Relaxed structures: MgY6Ag

In MgY6Ag, every Mg atom was replaced by Li, Ca or Zn. Each began in the structure of MgY6Ag, and the atoms and the lattice relaxed within its symmetry.

ZnY6Ag (P-6m2), held on the lattice of MgY6Ag, relaxed in PBE (VASP):
{"group": "P-6m2", "cell": {"a": 6.975, "c": 5.492}, "sites": [["Ag", "1d", "1/3", "2/3", 0.5], ["Y", "3j", 0.1724, 0.3449, 0], ["Y", "3k", 0.3461, 0.1731, 0.5], ["Zn", "1e", "2/3", "1/3", 0]]}
